Pb3Zn2S5 (I4/mmm)

This crystal was built from Pb3Hg2S5 (I4/mmm; itself made from PbS by substitution) by replacing Hg by Zn.

Structure relaxed by HSE06 in our DFT code. Relaxed separately: r2SCAN (our DFT code) and the hybrid HISS+SOC (our DFT code).

Computing times, on virtual CPUs of a shared AMD EPYC server
Method | k-points | One run
HSE06 (our DFT code) | 6×6×6 | 37 s on 8 CPUs
r2SCAN (our DFT code) | 6×6×6 | 50 s on 1 CPU
r2SCAN+rVV10 (our DFT code) | 6×6×6 | 28 s on 1 CPU
TASK (VASP) | 6×6×6 | not given
HISS+SOC (our DFT code) | 4×4×4 | 2.3 min on 8 CPUs
One run is the wall time to compute the 10-atom cell from scratch, at fixed geometry with those k-points, plus any analysis of its bands, orbitals and charges, which differs between methods. Semilocal runs correct the energies, forces and stresses of HISS+SOC (our DFT code) for a coarse k-mesh, and a single run's time leaves them out.

A machine-learned potential finds that this structure, once disturbed, distorts and gains at least 137 meV per atom. The formation energy's elemental references include the S8 molecule. HISS is a doubly range-separated hybrid on PBE, with exact exchange only at middle range.

The crystal is tetragonal (I4/mmm). Its primitive cell in POSCAR format:
Pb3Zn2S5
1.0
0 -4.1288 0
-4.1288 0 0
2.0644 -2.0644 -13.6497
S Zn Pb
5 2 3
Direct
0.7107 0.2893 0.5787
0.1174 0.8826 0.7652
0.5 0.5 0
0.8826 0.1174 0.2348
0.2893 0.7107 0.4213
0.7947 0.2053 0.4106
0.2053 0.7947 0.5894
0.612 0.388 0.7761
0 0 0
0.388 0.612 0.2239

At 0 K, PBEsol in our DFT code finds it unstable, with imaginary vibration at the zone centre (down to 165i cm⁻¹).

Property | HSE06 | r2SCAN | HISS+SOC
Band gap (eV) | 1.19 | 0.98 | 0.69
Formation energy (eV/atom) | −0.519 | −0.599 | n/a
Volume per atom (Å³) | 23.27 | 23.23 | 22.97
Harmonic-mean electron mass (m_e) | 0.209 | 0.214 | 0.200
Harmonic-mean hole mass (m_e) | 0.35 | 0.41 | 0.29

In HSE06 the gap is nearly direct. TASK in the program VASP disagrees on the band gap, giving 1.72 eV. Local-orbital LDA in the program CP2K disagrees on the band gap, giving 0.27 eV.